Computed properties of Zn2Bi2O7 (C2/m)

This crystal was modelled from Zn2V2O7 (C2/m) by replacing V by Bi.

How was it computed?
Structure relaxed by r2SCAN in the program VASP. Also run on that structure: the hybrid HSE06 (VASP). Relaxed separately: PBEsol (VASP) and the machine-learned potential PET-OMAD-S.

Computing times, on virtual CPUs of a shared AMD EPYC server
Method | k-points | One run
r2SCAN (VASP) | 6×6×6 | not given
r2SCAN (GPAW) | 6×6×6 | 9.4 min on 8 CPUs
PBEsol (VASP) | 6×6×6 | not given
LAK (VASP) | 6×6×6 | not given
M11-L (VASP) | 6×6×6 | not given
HSE06 (VASP) | 3×3×4 | not given
PET-OMAD-S | n/a | under 1 s on 1 CPU
One run is the wall time to compute the 11-atom cell from scratch, at fixed geometry with those k-points, plus any analysis of its bands, orbitals and charges, which differs between methods.

A machine-learned potential finds that this structure, once disturbed, distorts and gains at least 96 meV per atom. Spin-orbit coupling is left out of the properties listed below, though the crystal holds Bi. The density of states is a broadened average over interpolated bands, and can be 20% or more from the value at the Fermi level itself.

Where are the atoms?
The crystal is monoclinic (C2/m). Its primitive cell in POSCAR format:
Zn2Bi2O7
1.0
3.5119 -4.3622 0.0211
3.5119 4.3622 0.0211
-1.342 0 5.2234
O Bi Zn
7 2 2
Direct
0 0 0.5
0.4553 0.4553 0.7445
0.5447 0.5447 0.2555
0.0312 0.4301 0.2048
0.9688 0.5699 0.7952
0.5699 0.9688 0.7952
0.4301 0.0312 0.2048
0.2532 0.2532 0.3919
0.7468 0.7468 0.6081
0.6926 0.3074 0
0.3074 0.6926 0

What is known of its stability?
At 0 K, PET-OMAD-S finds it unstable, with imaginary vibration at the zone centre (down to 120i cm⁻¹).

What does the calculation predict?
Property | Method and value
Band gap (eV) | r2SCAN gives 0.08, HSE06 gives 1.15, PBEsol gives 0.00
Formation energy (eV/atom) | r2SCAN gives −0.988, PBEsol gives −0.915
Volume per atom (Å³) | r2SCAN gives 14.57, PBEsol gives 14.53, PET-OMAD-S gives 14.55
Density of states within 0.4 eV of E_F (states/eV per atom) | PBEsol gives 0.39